Relaxed structures: Hf3Ti3C4

Hydrostatic pressure was applied to Hf3Ti3C4. The atoms and the lattice relaxed at each pressure.

Hf3Ti3C4 (P3m1), unstable to distortion according to a learned potential, relaxed in WC (SIESTA):
{"group": "P3m1", "cell": {"a": 3.175, "c": 15.67}, "sites": [["C", "1b", "1/3", "2/3", 0.087], ["C", "1b", "1/3", "2/3", 0.416], ["C", "1c", "2/3", "1/3", 0.5952], ["C", "1c", "2/3", "1/3", 0.9065], ["Hf", "1a", 0, 0, 0.5046], ["Hf", "1a", 0, 0, 0.997], ["Hf", "1c", "2/3", "1/3", 0.34], ["Ti", "1b", "1/3", "2/3", 0.6599], ["Ti", "1b", "1/3", "2/3", 0.8417], ["Ti", "1c", "2/3", "1/3", 0.1521]]}

Hf3Ti3C4 (P3m1), at 4 GPa, relaxed in r2SCAN (VASP):
{"group": "P3m1", "cell": {"a": 3.163, "c": 15.587}, "sites": [["C", "1b", "1/3", "2/3", 0.0872], ["C", "1b", "1/3", "2/3", 0.4156], ["C", "1c", "2/3", "1/3", 0.5955], ["C", "1c", "2/3", "1/3", 0.9063], ["Hf", "1a", 0, 0, 0.5045], ["Hf", "1a", 0, 0, 0.997], ["Hf", "1c", "2/3", "1/3", 0.3393], ["Ti", "1b", "1/3", "2/3", 0.6609], ["Ti", "1b", "1/3", "2/3", 0.8407], ["Ti", "1c", "2/3", "1/3", 0.153]]}

Hf3Ti3C4 (P3m1), at 4 GPa, relaxed in PBEsol (VASP):
{"group": "P3m1", "cell": {"a": 3.143, "c": 15.464}, "sites": [["C", "1b", "1/3", "2/3", 0.0872], ["C", "1b", "1/3", "2/3", 0.4158], ["C", "1c", "2/3", "1/3", 0.5961], ["C", "1c", "2/3", "1/3", 0.9058], ["Hf", "1a", 0, 0, 0.5049], ["Hf", "1a", 0, 0, 0.9967], ["Hf", "1c", "2/3", "1/3", 0.3388], ["Ti", "1b", "1/3", "2/3", 0.6614], ["Ti", "1b", "1/3", "2/3", 0.8403], ["Ti", "1c", "2/3", "1/3", 0.153]]}

Hf3Ti3C4 (P3m1), at 4 GPa, relaxed in WC (SIESTA):
{"group": "P3m1", "cell": {"a": 3.152, "c": 15.498}, "sites": [["C", "1b", "1/3", "2/3", 0.0874], ["C", "1b", "1/3", "2/3", 0.4157], ["C", "1c", "2/3", "1/3", 0.5961], ["C", "1c", "2/3", "1/3", 0.9056], ["Hf", "1a", 0, 0, 0.5048], ["Hf", "1a", 0, 0, 0.9967], ["Hf", "1c", "2/3", "1/3", 0.3387], ["Ti", "1b", "1/3", "2/3", 0.6616], ["Ti", "1b", "1/3", "2/3", 0.84], ["Ti", "1c", "2/3", "1/3", 0.1533]]}

Hf3Ti3C4 (P3m1), at 8 GPa, relaxed in r2SCAN (VASP):
{"group": "P3m1", "cell": {"a": 3.141, "c": 15.44}, "sites": [["C", "1b", "1/3", "2/3", 0.0876], ["C", "1b", "1/3", "2/3", 0.4153], ["C", "1c", "2/3", "1/3", 0.5961], ["C", "1c", "2/3", "1/3", 0.9056], ["Hf", "1a", 0, 0, 0.5046], ["Hf", "1a", 0, 0, 0.9969], ["Hf", "1c", "2/3", "1/3", 0.3381], ["Ti", "1b", "1/3", "2/3", 0.6623], ["Ti", "1b", "1/3", "2/3", 0.8394], ["Ti", "1c", "2/3", "1/3", 0.1542]]}

Hf3Ti3C4 (P3m1), at 8 GPa, relaxed in PBEsol (VASP):
{"group": "P3m1", "cell": {"a": 3.121, "c": 15.318}, "sites": [["C", "1b", "1/3", "2/3", 0.0877], ["C", "1b", "1/3", "2/3", 0.4154], ["C", "1c", "2/3", "1/3", 0.5968], ["C", "1c", "2/3", "1/3", 0.9051], ["Hf", "1a", 0, 0, 0.505], ["Hf", "1a", 0, 0, 0.9966], ["Hf", "1c", "2/3", "1/3", 0.3376], ["Ti", "1b", "1/3", "2/3", 0.6628], ["Ti", "1b", "1/3", "2/3", 0.8389], ["Ti", "1c", "2/3", "1/3", 0.1541]]}

Hf3Ti3C4 (P3m1), at 8 GPa, relaxed in WC (SIESTA):
{"group": "P3m1", "cell": {"a": 3.13, "c": 15.352}, "sites": [["C", "1b", "1/3", "2/3", 0.0878], ["C", "1b", "1/3", "2/3", 0.4153], ["C", "1c", "2/3", "1/3", 0.5969], ["C", "1c", "2/3", "1/3", 0.9049], ["Hf", "1a", 0, 0, 0.5049], ["Hf", "1a", 0, 0, 0.9967], ["Hf", "1c", "2/3", "1/3", 0.3374], ["Ti", "1b", "1/3", "2/3", 0.663], ["Ti", "1b", "1/3", "2/3", 0.8386], ["Ti", "1c", "2/3", "1/3", 0.1545]]}

Hf3Ti3C4 (P3m1), at 12 GPa, relaxed in r2SCAN (VASP):
{"group": "P3m1", "cell": {"a": 3.12, "c": 15.308}, "sites": [["C", "1b", "1/3", "2/3", 0.088], ["C", "1b", "1/3", "2/3", 0.415], ["C", "1c", "2/3", "1/3", 0.5967], ["C", "1c", "2/3", "1/3", 0.9051], ["Hf", "1a", 0, 0, 0.5047], ["Hf", "1a", 0, 0, 0.9968], ["Hf", "1c", "2/3", "1/3", 0.3369], ["Ti", "1b", "1/3", "2/3", 0.6635], ["Ti", "1b", "1/3", "2/3", 0.8381], ["Ti", "1c", "2/3", "1/3", 0.1552]]}

Hf3Ti3C4 (P3m1), at 12 GPa, relaxed in PBEsol (VASP):
{"group": "P3m1", "cell": {"a": 3.101, "c": 15.19}, "sites": [["C", "1b", "1/3", "2/3", 0.0881], ["C", "1b", "1/3", "2/3", 0.4151], ["C", "1c", "2/3", "1/3", 0.5975], ["C", "1c", "2/3", "1/3", 0.9045], ["Hf", "1a", 0, 0, 0.5051], ["Hf", "1a", 0, 0, 0.9965], ["Hf", "1c", "2/3", "1/3", 0.3364], ["Ti", "1b", "1/3", "2/3", 0.6641], ["Ti", "1b", "1/3", "2/3", 0.8377], ["Ti", "1c", "2/3", "1/3", 0.1552]]}

Hf3Ti3C4 (P3m1), at 12 GPa, relaxed in WC (SIESTA):
{"group": "P3m1", "cell": {"a": 3.109, "c": 15.223}, "sites": [["C", "1b", "1/3", "2/3", 0.0882], ["C", "1b", "1/3", "2/3", 0.4149], ["C", "1c", "2/3", "1/3", 0.5975], ["C", "1c", "2/3", "1/3", 0.9043], ["Hf", "1a", 0, 0, 0.505], ["Hf", "1a", 0, 0, 0.9965], ["Hf", "1c", "2/3", "1/3", 0.3362], ["Ti", "1b", "1/3", "2/3", 0.6644], ["Ti", "1b", "1/3", "2/3", 0.8373], ["Ti", "1c", "2/3", "1/3", 0.1555]]}

Hf3Ti3C4 (P3m1), at 16 GPa, relaxed in r2SCAN (VASP):
{"group": "P3m1", "cell": {"a": 3.101, "c": 15.19}, "sites": [["C", "1b", "1/3", "2/3", 0.0883], ["C", "1b", "1/3", "2/3", 0.4147], ["C", "1c", "2/3", "1/3", 0.5973], ["C", "1c", "2/3", "1/3", 0.9046], ["Hf", "1a", 0, 0, 0.5048], ["Hf", "1a", 0, 0, 0.9967], ["Hf", "1c", "2/3", "1/3", 0.3359], ["Ti", "1b", "1/3", "2/3", 0.6646], ["Ti", "1b", "1/3", "2/3", 0.837], ["Ti", "1c", "2/3", "1/3", 0.1562]]}

Hf3Ti3C4 (P3m1), at 16 GPa, relaxed in PBEsol (VASP):
{"group": "P3m1", "cell": {"a": 3.081, "c": 15.075}, "sites": [["C", "1b", "1/3", "2/3", 0.0884], ["C", "1b", "1/3", "2/3", 0.4147], ["C", "1c", "2/3", "1/3", 0.5981], ["C", "1c", "2/3", "1/3", 0.9039], ["Hf", "1a", 0, 0, 0.5052], ["Hf", "1a", 0, 0, 0.9964], ["Hf", "1c", "2/3", "1/3", 0.3353], ["Ti", "1b", "1/3", "2/3", 0.6653], ["Ti", "1b", "1/3", "2/3", 0.8365], ["Ti", "1c", "2/3", "1/3", 0.1562]]}

Hf3Ti3C4 (P3m1), at 16 GPa, relaxed in WC (SIESTA):
{"group": "P3m1", "cell": {"a": 3.089, "c": 15.111}, "sites": [["C", "1b", "1/3", "2/3", 0.0886], ["C", "1b", "1/3", "2/3", 0.4146], ["C", "1c", "2/3", "1/3", 0.5981], ["C", "1c", "2/3", "1/3", 0.9038], ["Hf", "1a", 0, 0, 0.5051], ["Hf", "1a", 0, 0, 0.9965], ["Hf", "1c", "2/3", "1/3", 0.3351], ["Ti", "1b", "1/3", "2/3", 0.6656], ["Ti", "1b", "1/3", "2/3", 0.8361], ["Ti", "1c", "2/3", "1/3", 0.1565]]}
